Relaxed structures: VMo3Te8

In VMo3Te8, a fraction x of the Te atoms was replaced by S. Every composition used one cell of 12 atoms with 8 of these sites, and the atoms and the lattice relaxed.

VMo3Te5S3 (Pm), relaxed in rVV10:
{"group": "Pm", "cell": {"a": 6.122, "b": 3.366, "c": 13.626, "beta": 94.82}, "sites": [["Mo", "1a", 0.7388, 0, 0.4982], ["Mo", "1b", 0.3568, 0.5, 0.4838], ["Mo", "1b", 0.754, 0.5, 0.0188], ["S", "1b", 0.3837, 0.5, 0.0918], ["S", "1b", 0.6467, 0.5, 0.6154], ["S", "1b", 0.9568, 0.5, 0.4092], ["Te", "1a", 0.1487, 0, 0.617], ["Te", "1a", 0.4417, 0, 0.3331], ["Te", "1a", 0.5038, 0, 0.8871], ["Te", "1a", 0.9095, 0, 0.1683], ["Te", "1b", 0.0053, 0.5, 0.8646], ["V", "1a", 0.1543, 0, 0.0127]]}

VMo3Te4S4 (Pm), relaxed in rVV10:
{"group": "Pm", "cell": {"a": 6.086, "b": 3.32, "c": 13.221, "beta": 93.68}, "sites": [["Mo", "1a", 0.6617, 0, 0.511], ["Mo", "1b", 0.2793, 0.5, 0.4973], ["Mo", "1b", 0.8397, 0.5, 0.0004], ["S", "1a", 0.0562, 0, 0.589], ["S", "1a", 0.3739, 0, 0.3759], ["S", "1a", 0.5847, 0, 0.9153], ["S", "1a", 0.9788, 0, 0.1208], ["Te", "1b", 0.0893, 0.5, 0.8353], ["Te", "1b", 0.4695, 0.5, 0.1262], ["Te", "1b", 0.5704, 0.5, 0.6676], ["Te", "1b", 0.876, 0.5, 0.3717], ["V", "1a", 0.2205, 0, 0.9895]]}

VMo3Te2S6 (Pm), relaxed in rVV10:
{"group": "Pm", "cell": {"a": 6.043, "b": 3.267, "c": 12.798, "beta": 101.28}, "sites": [["Mo", "1a", 0.6931, 0, 0.5159], ["Mo", "1b", 0.3124, 0.5, 0.5008], ["Mo", "1b", 0.8153, 0.5, 0.0132], ["S", "1a", 0.1181, 0, 0.6014], ["S", "1a", 0.3719, 0, 0.3714], ["S", "1a", 0.9767, 0, 0.1403], ["S", "1b", 0.0373, 0.5, 0.8786], ["S", "1b", 0.4573, 0.5, 0.0945], ["S", "1b", 0.6441, 0.5, 0.6462], ["Te", "1a", 0.5092, 0, 0.8675], ["Te", "1b", 0.8719, 0.5, 0.3662], ["V", "1a", 0.1926, 0, 0.0041]]}

VMo3S8 (Pm), relaxed in rVV10:
{"group": "Pm", "cell": {"a": 5.797, "b": 3.229, "c": 11.871, "beta": 95.28}, "sites": [["Mo", "1a", 0.7055, 0, 0.5071], ["Mo", "1b", 0.307, 0.5, 0.4944], ["Mo", "1b", 0.7909, 0.5, 0.0032], ["S", "1a", 0.1074, 0, 0.6133], ["S", "1a", 0.3957, 0, 0.3542], ["S", "1a", 0.5468, 0, 0.888], ["S", "1a", 0.9418, 0, 0.1402], ["S", "1b", 0.0589, 0.5, 0.8617], ["S", "1b", 0.4265, 0.5, 0.1075], ["S", "1b", 0.6165, 0.5, 0.6471], ["S", "1b", 0.9045, 0.5, 0.388], ["V", "1a", 0.1983, 0, 0.9954]]}
